Relaxed structures: VAl

In VAl, every V atom was replaced by Nb, Ta or W. Each began in the structure of VAl, and the atoms and the lattice relaxed within its symmetry.

TaAl (P4/mmm), held on the lattice of VAl, relaxed in PBE (VASP):
{"group": "P4/mmm", "cell": {"a": 2.668, "c": 4.017}, "sites": [["Al", "1a", 0, 0, 0], ["Ta", "1d", 0.5, 0.5, 0.5]]}
